Trigonal HfZr2S3Se3 from first principles

The starting structure is that of ZrSSe (P3m1), with 1/3 of the Zr replaced by Hf in one ordered arrangement.

r2SCAN+D3(BJ): meta-GGA DFT (VASP), gave the structure
HSE06+D3(BJ): hybrid DFT (VASP), at the r2SCAN+D3(BJ) geometry
rev-vdW-DF2: plane-wave DFT (VASP), relaxed for itself

Computing times, on virtual CPUs of a shared Intel Xeon server
Method | k-points | One run
r2SCAN+D3(BJ) (VASP) | 5×5×5 | not given
r2SCAN+D3(BJ) (GPAW) | 5×5×5 | 8.6 min on 4 CPUs
rev-vdW-DF2 (VASP) | 5×5×5 | not given
r2SCAN (VASP) | 5×5×5 | not given
MS1 (VASP) | 5×5×5 | not given
HSE06+D3(BJ) (VASP) | 3×3×3 | not given
sX-LDA (VASP) | 3×3×3 | not given
One run is the wall time to compute the 9-atom cell from scratch, at fixed geometry with those k-points, plus any analysis of its bands, orbitals and charges, which differs between methods.

The formation energy's elemental references include the S8 molecule.

{"space_group": "R3 (No. 146, hexagonal axes)", "abc_angstrom": [6.429, 6.429, 18.058], "angles": [90, 90, 120], "sites": [["S", "9b", 0.3288, 0.3288, 0.2524], ["Se", "9b", 0.002, 0.3354, 0.0851], ["Zr", "3a", 0, 0, 0.9955], ["Zr", "3a", 0, 0, 0.6621], ["Hf", "3a", 0, 0, 0.3297]]}

Hf has 3 S at 2.53 and 3 Se at 2.67 Å; Zr has 3 S at 2.56 and 3 Se at 2.69 Å.

At 0 K, the machine-learned potential PET-MAD-S 1.6+D3(BJ) finds no imaginary vibration in a supercell of 72 atoms.

Property | r2SCAN+D3(BJ) | HSE06+D3(BJ) | rev-vdW-DF2
Band gap (eV) | 0.94 | 1.35 | 0.49
Formation energy (eV/atom) | −1.725 | n/a | −1.539
Volume per atom (Å³) | 23.94 | n/a | 23.64
Harmonic-mean electron mass (m_e) | 0.614 | n/a | 0.538
Harmonic-mean hole mass (m_e) | 0.35 | n/a | 0.29

In r2SCAN+D3(BJ) the gap is indirect; the valence edge is mainly Se p and S p; the conduction edge is mainly Zr d and Hf d.